Crystal record: PdIrTe3 (Cmc21)

The starting structure is a calculated one from the Alexandria database (agm005885761).

Structure relaxed by r2SCAN in the program VASP. Also run on that structure: the hybrid HSE06 (VASP). Relaxed separately: PBEsol (VASP) and the machine-learned potential PET-OMat-S.

Computing times, on virtual CPUs of a shared Intel Xeon server
Method | k-points | One run
r2SCAN (VASP) | 7×6×7 | not given
PBEsol (VASP) | 7×6×7 | not given
HSE06 (VASP) | 8×6×8 | not given
PET-OMat-S | n/a | under 1 s on 1 CPU
PBEsol+DMFT (w2dynamics) | 8×6×8 | 15 min on 8 CPUs
One run is the wall time to compute the 10-atom cell from scratch, at fixed geometry with those k-points, plus any analysis of its bands, orbitals and charges, which differs between methods. HSE06 (VASP) takes its exact exchange from every second k-point along each axis. DMFT's k-points and times are for primitive cells, which can have fewer atoms, and one run covers its bands and all the iterations of its loop.

HSE06 tends to make a metal's bands too wide and its moments too large, so a GGA is often nearer to measurement. The density of states is a broadened average over interpolated bands, and can be 20% or more from the value at the Fermi level itself.

Orthorhombic, Cmc21 (No. 36), with a = 4.058 Å, b = 20.964 Å, c = 5.514 Å
Pd 4a (0, 0.0181, 0.000)
Te 4a (0, 0.1289, 0.754), 4a (0, 0.2118, 0.203), 4a (0, 0.5561, 0.298)
Ir 4a (0, 0.6751, 0.490)

Formation energy (eV/atom): r2SCAN gives −0.330, PBEsol gives −0.309, PET-OMat-S gives −0.314
Volume per atom (Å³): r2SCAN gives 23.45, PBEsol gives 22.83, PET-OMat-S gives 23.75
Bulk modulus (GPa): PET-OMat-S gives 96
Density of states at E_F (states/eV per atom): r2SCAN gives 0.56, HSE06 gives 0.44, PBEsol gives 0.57

It has no band gap in r2SCAN, and the states at the Fermi level are mainly Pd d, Te p and Ir d. It has none in HSE06 either. In Quantum ESPRESSO, PBEsol gives a formation energy of −0.250 eV/atom (while in VASP it gives −0.309 eV/atom). Dynamical mean-field theory (PBEsol+DMFT in w2dynamics; U = 5.1 eV and J = 0.7 eV on Pd d; a static U of 2 eV on Te p) describes the paramagnet at 600 K. Such results depend on U and J, and some true Mott insulators stay metals. The paramagnet is a Fermi liquid. It has a mass enhancement of 1.0 and no large unscreened d moment.

At 0 K, PET-OMat-S finds no imaginary vibration in a supercell of 80 atoms.